Relaxed structures: Ti2Sn2SSe7

One point defect at a time was put into Ti2Sn2SSe7: S-on-Se antisite (site 7 of 7); Se interstitial. The perfect cell has 36 atoms. Its lattice was held, and the atoms relaxed.

A neutral S-on-Se antisite (site 7 of 7) in Ti2Sn2SSe7 (P3m1), 36-atom cell, relaxed in r2SCAN+D3(BJ):
{"group": "P31m", "cell": {"a": 6.377, "c": 24.383}, "sites": [["S", "1a", 0, 0, 0.8053], ["S", "3c", 0, 0.3375, 0.6997], ["Se", "1a", 0, 0, 0.0525], ["Se", "1a", 0, 0, 0.3118], ["Se", "1a", 0, 0, 0.5751], ["Se", "2b", "1/3", "2/3", 0.0524], ["Se", "2b", "1/3", "2/3", 0.3118], ["Se", "2b", "1/3", "2/3", 0.5751], ["Se", "2b", "1/3", "2/3", 0.8121], ["Se", "3c", 0, 0.3327, 0.9325], ["Se", "3c", 0, 0.3333, 0.4422], ["Se", "3c", 0, 0.3333, 0.1789], ["Sn", "3c", 0, 0.6667, 0.2454], ["Sn", "3c", 0, 0.6667, 0.5087], ["Ti", "3c", 0, 0.6667, 0.9924], ["Ti", "3c", 0, 0.6739, 0.7509]]}

A neutral S-on-Se antisite (site 7 of 7) in Ti2Sn2SSe7 (P3m1), 36-atom cell, relaxed in rVV10:
{"group": "P31m", "cell": {"a": 6.498, "c": 24.178}, "sites": [["S", "1a", 0, 0, 0.8064], ["S", "3c", 0, 0.338, 0.6994], ["Se", "1a", 0, 0, 0.0538], ["Se", "1a", 0, 0, 0.3143], ["Se", "1a", 0, 0, 0.5772], ["Se", "2b", "1/3", "2/3", 0.0538], ["Se", "2b", "1/3", "2/3", 0.3143], ["Se", "2b", "1/3", "2/3", 0.5772], ["Se", "2b", "1/3", "2/3", 0.8134], ["Se", "3c", 0, 0.333, 0.9314], ["Se", "3c", 0, "1/3", 0.1764], ["Se", "3c", 0, 0.3334, 0.4394], ["Sn", "3c", 0, 0.6667, 0.2454], ["Sn", "3c", 0, 0.6667, 0.5084], ["Ti", "3c", 0, 0.6666, 0.9926], ["Ti", "3c", 0, 0.6768, 0.7506]]}

A neutral Se interstitial in Ti2Sn2SSe7 (P3m1), 36-atom cell, relaxed in r2SCAN+D3(BJ) (doubtful: the cells may differ in a second way, such as a distortion that only some of them made, so their differences needn't come from the stated change):
37
Lattice="5.5222 -3.1883 0 0 6.3765 0 0 0 24.3833" pbc="T T T"
Se 3.696 -2.132 1.188
Se 1.855 1.056 1.188
Se 0.015 4.244 1.188
Se 0.012 2.12 4.138
Se 3.693 2.121 4.138
Se 1.853 -1.068 4.151
Sn 3.689 -2.128 5.753
Sn 1.853 1.053 5.752
Sn 0.016 4.248 5.752
Se 5.502 -3.175 7.383
Se 3.725 0.013 7.383
Se 1.852 3.146 7.383
Se 1.853 -1.068 9.652
Se 3.766 -2.173 10.782
Se 5.462 1.016 10.783
Se 1.853 1.141 10.783
Sn 5.509 -3.179 12.652
Sn 3.72 0.01 12.652
Sn 1.853 3.153 12.652
Se 1.853 -1.068 14.167
Se 0.012 2.12 14.273
Se 3.694 2.12 14.273
S 0.024 -0.012 17.113
S 3.69 -0.013 17.113
S 1.857 3.19 17.113
Ti 0.016 2.119 18.312
Ti 3.697 2.118 18.312
Ti 1.857 -1.071 18.39
Se 3.705 -2.137 19.838
Se 1.857 1.063 19.838
Se 0.009 4.239 19.838
Se 0.015 -0.007 22.665
Se 3.696 -0.007 22.665
Se 1.856 3.181 22.665
Ti 1.858 -1.071 24.109
Ti 0.017 2.118 24.108
Ti 3.698 2.118 24.108

A neutral Se interstitial in Ti2Sn2SSe7 (P3m1), 36-atom cell, relaxed in rVV10 (doubtful: the cells may differ in a second way, such as a distortion that only some of them made, so their differences needn't come from the stated change):
37
Lattice="5.6274 -3.249 0 0 6.4979 0 0 0 24.1775" pbc="T T T"
Se 3.767 -2.173 1.197
Se 1.892 1.075 1.197
Se 0.017 4.325 1.197
Se 1.888 -1.088 4.03
Se 0.012 2.161 4.025
Se 3.763 2.161 4.025
Sn 3.753 -2.165 5.684
Sn 1.888 1.066 5.684
Sn 0.022 4.333 5.684
Se 5.594 -3.228 7.366
Se 3.808 0.021 7.366
Se 1.888 3.192 7.366
Se 1.887 -1.088 9.497
Se 3.853 -2.223 10.605
Se 5.548 1.026 10.605
Se 1.887 1.183 10.605
Sn 5.616 -3.241 12.58
Sn 3.785 0.008 12.58
Sn 1.887 3.219 12.58
Se 1.887 -1.088 14.149
Se 0.011 2.161 14.239
Se 3.763 2.161 14.239
S 0.029 -0.015 16.982
S 3.756 -0.015 16.983
S 1.893 3.255 16.983
Ti 0.017 2.158 18.141
Ti 3.769 2.158 18.141
Ti 1.893 -1.091 18.256
Se 3.778 -2.179 19.712
Se 1.893 1.086 19.712
Se 0.008 4.319 19.712
Se 0.016 -0.007 22.443
Se 3.768 -0.007 22.443
Se 1.892 3.241 22.443
Ti 1.895 -1.092 23.903
Ti 0.019 2.157 23.905
Ti 3.771 2.157 23.905
